Relaxed structures: CdPbAs2

In CdPbAs2 at 2 GPa, every As atom was replaced by P, Sb or Bi. Each began in the structure of CdPbAs2, and the atoms and the lattice relaxed at 2 GPa within its symmetry.

CdPbP2 (P-4m2), at 2 GPa, relaxed in PBE (Quantum ESPRESSO):
{"group": "P-4m2", "cell": {"a": 4.244, "c": 5.963}, "sites": [["Cd", "1a", 0, 0, 0], ["P", "2g", 0, 0.5, 0.2366], ["Pb", "1c", 0.5, 0.5, 0.5]]}

CdPbSb2 (P-4m2), at 2 GPa, relaxed in PBE (Quantum ESPRESSO):
{"group": "P-4m2", "cell": {"a": 4.701, "c": 6.516}, "sites": [["Cd", "1a", 0, 0, 0], ["Pb", "1c", 0.5, 0.5, 0.5], ["Sb", "2g", 0, 0.5, 0.2314]]}

CdPbBi2 (P-4m2), at 2 GPa, relaxed in PBE (Quantum ESPRESSO):
{"group": "P-4m2", "cell": {"a": 4.837, "c": 6.666}, "sites": [["Bi", "2g", 0, 0.5, 0.2305], ["Cd", "1a", 0, 0, 0], ["Pb", "1c", 0.5, 0.5, 0.5]]}
